Crystal record: Re4FeAl5 (P4/mmm)

This crystal was modelled from Mn4FeAl5 (P4/mmm) by replacing Mn by Re.

VASP relaxed the cell in PBEsol, with PBE PAW potentials (Al, Fe, Re), a 500 eV cutoff, Gaussian smearing of 0.1 eV. That geometry also served for the hybrid HSE06 (VASP). A copy was also relaxed with the machine-learned potential PET-OMat-S.

Computing times, on virtual CPUs of a shared Intel Xeon server
Method | k-points | One run
PBEsol (VASP) | 11×11×2 | not given
MN15-L (VASP) | 11×11×2 | not given
r2SCAN (VASP) | 11×11×2 | not given
HSE06 (VASP) | 12×12×2 | not given
PET-OMat-S | n/a | under 1 s on 1 CPU
PBEsol+DMFT (w2dynamics) | 12×12×2 | 8.1 min on 8 CPUs
One run is the wall time to compute the 10-atom cell from scratch, at fixed geometry with those k-points, plus any analysis of its bands, orbitals and charges, which differs between methods. HSE06 (VASP) takes its exact exchange from every second k-point along each axis. DMFT's k-points and times are for primitive cells, which can have fewer atoms, and one run covers its bands and all the iterations of its loop.

A machine-learned potential finds that this structure, once disturbed, distorts and gains at least 60 meV per atom. The properties listed below are for a state with no moment on Fe. HSE06 tends to make a metal's bands too wide and its moments too large, so a GGA is often nearer to measurement. The density of states is a broadened average over interpolated bands, and can be 20% or more from the value at the Fermi level itself.

The crystal is tetragonal (P4/mmm). Its primitive cell in JSON:
{"lattice_angstrom": [[2.9681, 0.0, 0.0], [0.0, 2.9681, 0.0], [0.0, 0.0, 15.3481]], "species": ["Al", "Al", "Al", "Al", "Al", "Re", "Re", "Re", "Re", "Fe"], "fractional": [[0.5, 0.5, 0.5], [0.5, 0.5, 0.087], [0.5, 0.5, 0.913], [0.5, 0.5, 0.2946], [0.5, 0.5, 0.7054], [0.0, 0.0, 0.1914], [0.0, 0.0, 0.8086], [0.0, 0.0, 0.3975], [0.0, 0.0, 0.6025], [0.0, 0.0, 0.0]]}

Property | Method and value
Formation energy (eV/atom) | PBEsol gives −0.044, PET-OMat-S gives −0.053
Volume per atom (Å³) | PBEsol gives 13.52, PET-OMat-S gives 13.89
Density of states at E_F (states/eV per atom) | PBEsol gives 1.06, HSE06 gives 0.67

It has no band gap in PBEsol, and the states at the Fermi level are mainly Re d and Fe d. It has none in HSE06 either. PBEsol in the program Quantum ESPRESSO has no result, as it failed a test of convergence. Dynamical mean-field theory (PBEsol+DMFT in w2dynamics; U = 6.6 eV and J = 0.82 eV on Fe d) describes the paramagnet at 600 K. Such results depend on U and J. The paramagnet is a Fermi liquid. It has a mass enhancement of 1.2 and no large unscreened d moment.

At 0 K, PET-OMat-S finds it unstable against strain.